Relaxed structures: PdAg3

One point defect at a time was put into PdAg3: Pd vacancy; Ag-on-Pd antisite; Pd-on-Ag antisite. The perfect cell has 24 atoms. Its lattice was held, and the atoms relaxed.

A neutral Pd vacancy in PdAg3 (P63/mmc), 24-atom cell, relaxed in r2SCAN:
{"group": "R32", "cell": {"a": 9.914, "c": 14.061}, "sites": [["Ag", "9d", 0, 0.8343, 0], ["Ag", "9e", 0, 0.4988, 0.5], ["Ag", "18f", 0.0002, 0.8351, 0.3346], ["Ag", "18f", 0.0018, 0.4996, 0.1665], ["Pd", "6c", 0, 0, 0.1678], ["Pd", "9d", 0, 0.3344, 0]]}

A neutral Pd vacancy in PdAg3 (P63/mmc), 24-atom cell, relaxed in PBEsol:
{"group": "R32", "cell": {"a": 9.797, "c": 13.918}, "sites": [["Ag", "9d", 0, 0.499, 0], ["Ag", "9e", 0, 0.8342, 0.5], ["Ag", "18f", 0.0003, 0.835, 0.8346], ["Ag", "18f", 0.002, 0.4998, 0.6665], ["Pd", "6c", 0, 0, 0.3323], ["Pd", "9e", 0, 0.3342, 0.5]]}

A neutral Ag-on-Pd antisite in PdAg3 (P63/mmc), 24-atom cell, relaxed in r2SCAN:
{"group": "R32", "cell": {"a": 9.914, "c": 14.061}, "sites": [["Ag", "3b", 0, 0, 0.5], ["Ag", "9d", 0, 0.8348, 0], ["Ag", "9e", 0, 0.4986, 0.5], ["Ag", "18f", 0.0004, 0.8339, 0.6676], ["Ag", "18f", 0.0015, 0.4995, 0.8331], ["Pd", "6c", 0, 0, 0.1666], ["Pd", "9d", 0, 0.3341, 0]]}

A neutral Ag-on-Pd antisite in PdAg3 (P63/mmc), 24-atom cell, relaxed in PBEsol:
{"group": "R32", "cell": {"a": 9.797, "c": 13.918}, "sites": [["Ag", "3a", 0, 0, 0], ["Ag", "9d", 0, 0.4987, 0], ["Ag", "9e", 0, 0.8347, 0.5], ["Ag", "18f", 0.0004, 0.8338, 0.1675], ["Ag", "18f", 0.0013, 0.4996, 0.3332], ["Pd", "6c", 0, 0, 0.3334], ["Pd", "9e", 0, 0.334, 0.5]]}

A neutral Pd-on-Ag antisite in PdAg3 (P63/mmc), 24-atom cell, relaxed in r2SCAN:
24
Lattice="2.8618 -4.9568 -4.6869 -5.7236 0 -4.6869 2.8618 4.9568 -4.6869" pbc="T T T"
Ag 0.007 -1.665 -10.546
Ag -1.443 0.831 -10.542
Ag 1.451 0.857 -10.541
Ag -2.862 -3.298 -8.202
Pd 0.002 -3.299 -8.198
Ag -1.433 -0.845 -8.187
Ag 1.432 -0.839 -8.189
Ag 4.279 -0.829 -8.204
Pd -2.862 1.647 -8.202
Ag -0.005 1.665 -8.2
Pd 2.86 1.658 -8.206
Ag -1.417 4.128 -8.2
Ag 1.411 -4.1 -5.863
Pd -2.865 -1.651 -5.86
Pd 0 -1.653 -5.859
Pd 2.865 -1.651 -5.857
Ag -4.28 0.831 -5.862
Ag -1.434 0.815 -5.857
Ag 1.434 0.815 -5.86
Pd 0 3.312 -5.859
Ag 2.855 3.292 -5.858
Ag -1.432 -0.839 -3.529
Ag 1.433 -0.845 -3.53
Ag 0.005 1.665 -3.517

A neutral Pd-on-Ag antisite in PdAg3 (P63/mmc), 24-atom cell, relaxed in PBEsol:
24
Lattice="2.8282 -4.8986 -4.6392 -5.6564 0 -4.6392 2.8282 4.8986 -4.6392" pbc="T T T"
Ag 0.005 -1.644 -10.439
Ag -1.425 0.82 -10.437
Ag 1.431 0.84 -10.435
Ag -2.828 -3.26 -8.119
Pd 0.002 -3.258 -8.112
Ag -1.416 -0.832 -8.107
Ag 1.415 -0.826 -8.107
Ag 4.23 -0.819 -8.119
Pd -2.828 1.628 -8.119
Ag -0.004 1.644 -8.117
Pd 2.826 1.64 -8.125
Ag -1.402 4.08 -8.118
Ag 1.397 -4.058 -5.802
Pd -2.827 -1.632 -5.801
Pd 0 -1.637 -5.799
Pd 2.827 -1.632 -5.797
Ag -4.231 0.82 -5.801
Ag -1.416 0.806 -5.797
Ag 1.416 0.806 -5.801
Pd 0 3.271 -5.799
Ag 2.823 3.255 -5.799
Ag -1.415 -0.826 -3.491
Ag 1.416 -0.832 -3.491
Ag 0.004 1.644 -3.481
